Relaxed structures: LuIrAl

Films of LuIrAl with (10-10) faces were cut to different thicknesses. Each has the bulk's composition, and bare surfaces. Indices refer to the conventional cell of the ordered crystal (P-62m). The in-plane lattice was held at the bulk's, and all atoms relaxed.

The (10-10) surface of LuIrAl (P-62m), 6.0 Å film, relaxed in r2SCAN:
9
Lattice="6.9266 0 0 0 3.9488 0 0 0 17.9278" pbc="T T F"
Lu 5.028 1.974 6.612
Ir 6.87 0 7.103
Al 2.532 0 7.526
Al 5.189 0 8.964
Lu 0.563 1.974 8.964
Ir 3.485 1.974 8.964
Al 2.532 0 10.401
Ir 6.87 0 10.825
Lu 5.028 1.974 11.316

The (10-10) surface of LuIrAl (P-62m), 6.0 Å film, relaxed in PBEsol:
9
Lattice="6.9083 0 0 0 3.9089 0 0 0 17.9278" pbc="T T F"
Lu 5.019 1.954 6.617
Ir 6.853 0 7.104
Al 2.51 0 7.509
Al 5.186 0 8.964
Lu 0.566 1.954 8.964
Ir 3.481 1.954 8.964
Al 2.51 0 10.418
Ir 6.853 0 10.824
Lu 5.019 1.954 11.311

The (10-10) surface of LuIrAl (P-62m), 12.0 Å film, relaxed in r2SCAN:
18
Lattice="6.9266 0 0 0 3.9488 0 0 0 23.9087" pbc="T T F"
Lu 5.09 1.974 6.596
Ir 6.893 0 7.13
Al 2.529 0 7.553
Ir 3.471 1.974 8.875
Al 5.159 0 8.955
Lu 0.567 1.974 8.983
Al 2.587 0 10.403
Ir 0.004 0 10.994
Lu 4.869 1.974 11.372
Lu 1.405 1.974 12.537
Ir 3.467 0 12.915
Al 6.051 0 13.505
Lu 4.03 1.974 14.926
Al 1.696 0 14.954
Ir 0.008 1.974 15.033
Al 5.992 0 16.356
Ir 3.43 0 16.779
Lu 1.627 1.974 17.313

The (10-10) surface of LuIrAl (P-62m), 12.0 Å film, relaxed in PBEsol:
18
Lattice="6.9083 0 0 0 3.9089 0 0 0 23.9087" pbc="T T F"
Lu 5.081 1.954 6.61
Ir 6.876 0 7.142
Al 2.51 0 7.528
Ir 3.464 1.954 8.881
Al 5.16 0 8.974
Lu 0.569 1.954 8.992
Al 2.575 0 10.418
Ir 6.907 0 10.994
Lu 4.855 1.954 11.376
Lu 1.401 1.954 12.532
Ir 3.452 0 12.915
Al 6.029 0 13.49
Al 1.706 0 14.935
Lu 4.023 1.954 14.917
Ir 0.009 1.954 15.028
Al 5.964 0 16.381
Ir 3.422 0 16.767
Lu 1.626 1.954 17.299

The (10-10) surface of LuIrAl (P-62m), 17.9 Å film, relaxed in r2SCAN:
27
Lattice="6.9266 0 0 0 3.9488 0 0 0 29.8895" pbc="T T F"
Lu 5.122 1.974 6.57
Ir 6.918 0 7.117
Al 2.557 0 7.52
Ir 3.505 1.974 8.843
Al 5.187 0 8.946
Lu 0.596 1.974 8.961
Al 2.619 0 10.373
Ir 0.039 0 10.948
Lu 4.882 1.974 11.382
Lu 1.392 1.974 12.5
Ir 3.409 0 12.881
Al 6.011 0 13.485
Al 1.644 0 14.945
Lu 3.989 1.974 14.945
Ir 6.865 1.974 14.945
Al 6.011 0 16.405
Ir 3.409 0 17.008
Lu 1.392 1.974 17.389
Lu 4.882 1.974 18.507
Ir 0.039 0 18.942
Al 2.619 0 19.516
Al 5.187 0 20.944
Lu 0.596 1.974 20.929
Ir 3.505 1.974 21.046
Al 2.557 0 22.369
Ir 6.918 0 22.772
Lu 5.122 1.974 23.32

The (10-10) surface of LuIrAl (P-62m), 17.9 Å film, relaxed in PBEsol:
27
Lattice="6.9083 0 0 0 3.9089 0 0 0 29.8895" pbc="T T F"
Lu 5.108 1.954 6.595
Ir 6.894 0 7.14
Al 2.53 0 7.504
Ir 3.49 1.954 8.856
Al 5.179 0 8.973
Lu 0.594 1.954 8.981
Al 2.605 0 10.398
Ir 0.03 0 10.964
Lu 4.866 1.954 11.391
Lu 1.394 1.954 12.506
Ir 3.407 0 12.896
Al 5.999 0 13.474
Al 1.666 0 14.945
Lu 3.997 1.954 14.945
Ir 6.859 1.954 14.945
Al 5.999 0 16.415
Ir 3.407 0 16.993
Lu 1.394 1.954 17.383
Lu 4.866 1.954 18.498
Ir 0.03 0 18.926
Al 2.605 0 19.491
Al 5.179 0 20.917
Lu 0.594 1.954 20.908
Ir 3.49 1.954 21.033
Al 2.53 0 22.385
Ir 6.894 0 22.749
Lu 5.108 1.954 23.294
